Relaxed structures: SrMgSe2

Films of SrMgSe2 with (110) faces were cut to different thicknesses. Each has the bulk's composition, and bare surfaces. Indices refer to the conventional cell of the ordered crystal (P4/mmm). On the cubic axes of the simpler crystal in which Sr and Mg aren't told apart, (110) is of the type {100}. The in-plane lattice was held at the bulk's, and all atoms relaxed.

The (110) surface of SrMgSe2 (P4/mmm), 5.9 Å film, relaxed in r2SCAN (VASP):
8
Lattice="5.9492 0 0 0 5.9541 0 0 0 15.9517" pbc="T T F"
Se 0 0 6.383
Sr 0 2.977 6.461
Se 2.975 2.977 6.525
Mg 2.975 0 6.87
Mg 2.975 2.977 9.082
Se 2.975 0 9.427
Sr 0 0 9.49
Se 0 2.977 9.569

The (110) surface of SrMgSe2 (P4/mmm), 5.9 Å film, relaxed in PBEsol (VASP):
8
Lattice="5.9024 0 0 0 5.9035 0 0 0 15.9517" pbc="T T F"
Se 0 0 6.403
Sr 0 2.952 6.483
Se 2.951 2.952 6.507
Mg 2.951 0 6.878
Mg 2.951 2.952 9.074
Se 2.951 0 9.444
Sr 0 0 9.468
Se 0 2.952 9.548

The (110) surface of SrMgSe2 (P4/mmm), 8.9 Å film, relaxed in r2SCAN (VASP):
12
Lattice="5.9492 0 0 0 5.9541 0 0 0 18.9034" pbc="T T F"
Se 0 0 6.308
Sr 0 2.977 6.411
Se 2.975 2.977 6.771
Mg 2.975 0 6.862
Sr 0 0 9.452
Se 2.975 0 9.452
Se 0 2.977 9.452
Mg 2.975 2.977 9.452
Mg 2.975 0 12.041
Se 2.975 2.977 12.132
Sr 0 2.977 12.492
Se 0 0 12.595

The (110) surface of SrMgSe2 (P4/mmm), 8.9 Å film, relaxed in PBEsol (VASP):
12
Lattice="5.9024 0 0 0 5.9035 0 0 0 18.9034" pbc="T T F"
Se 0 0 6.332
Sr 0 2.952 6.444
Se 2.951 2.952 6.775
Mg 2.951 0 6.858
Sr 0 0 9.452
Se 2.951 0 9.452
Se 0 2.952 9.452
Mg 2.951 2.952 9.452
Mg 2.951 0 12.045
Se 2.951 2.952 12.129
Sr 0 2.952 12.46
Se 0 0 12.571

The (110) surface of SrMgSe2 (P4/mmm), 11.8 Å film, relaxed in r2SCAN (VASP):
16
Lattice="5.9492 0 0 0 5.9541 0 0 0 21.8551" pbc="T T F"
Se 0 0 6.298
Sr 0 2.977 6.372
Se 2.975 2.977 6.798
Mg 2.975 0 6.972
Sr 0 0 9.409
Se 0 2.977 9.415
Mg 2.975 2.977 9.442
Se 2.975 0 9.581
Se 2.975 2.977 12.274
Se 0 0 12.44
Mg 2.975 0 12.413
Sr 0 2.977 12.446
Mg 2.975 2.977 14.883
Se 2.975 0 15.057
Sr 0 0 15.483
Se 0 2.977 15.557

The (110) surface of SrMgSe2 (P4/mmm), 11.8 Å film, relaxed in PBEsol (VASP):
16
Lattice="5.9024 0 0 0 5.9035 0 0 0 21.8551" pbc="T T F"
Se 0 0 6.333
Sr 0 2.952 6.413
Se 2.951 2.952 6.812
Mg 2.951 0 6.985
Sr 0 0 9.418
Se 0 2.952 9.424
Mg 2.951 2.952 9.455
Se 2.951 0 9.601
Se 2.951 2.952 12.254
Se 0 0 12.431
Mg 2.951 0 12.4
Sr 0 2.952 12.437
Mg 2.951 2.952 14.871
Se 2.951 0 15.044
Sr 0 0 15.442
Se 0 2.952 15.522

The (110) surface of SrMgSe2 (P4/mmm), 14.8 Å film, relaxed in r2SCAN (VASP):
20
Lattice="5.9492 0 0 0 5.9541 0 0 0 24.8068" pbc="T T F"
Se 0 0 6.281
Sr 0 2.977 6.365
Se 2.975 2.977 6.851
Mg 2.975 0 6.987
Sr 0 0 9.38
Se 0 2.977 9.399
Mg 2.975 2.977 9.523
Se 2.975 0 9.606
Se 0 0 12.403
Mg 2.975 0 12.403
Sr 0 2.977 12.403
Se 2.975 2.977 12.403
Se 2.975 0 15.2
Mg 2.975 2.977 15.284
Sr 0 0 15.426
Se 0 2.977 15.408
Mg 2.975 0 17.82
Se 2.975 2.977 17.956
Sr 0 2.977 18.442
Se 0 0 18.526

The (110) surface of SrMgSe2 (P4/mmm), 14.8 Å film, relaxed in PBEsol (VASP):
20
Lattice="5.9024 0 0 0 5.9035 0 0 0 24.8068" pbc="T T F"
Se 0 0 6.323
Sr 0 2.952 6.415
Se 2.951 2.952 6.889
Mg 2.951 0 7.013
Sr 0 0 9.4
Se 0 2.952 9.419
Se 2.951 0 9.639
Mg 2.951 2.952 9.559
Se 0 0 12.403
Mg 2.951 0 12.403
Sr 0 2.952 12.403
Se 2.951 2.952 12.403
Se 2.951 0 15.168
Mg 2.951 2.952 15.248
Sr 0 0 15.407
Se 0 2.952 15.388
Mg 2.951 0 17.794
Se 2.951 2.952 17.918
Sr 0 2.952 18.392
Se 0 0 18.484
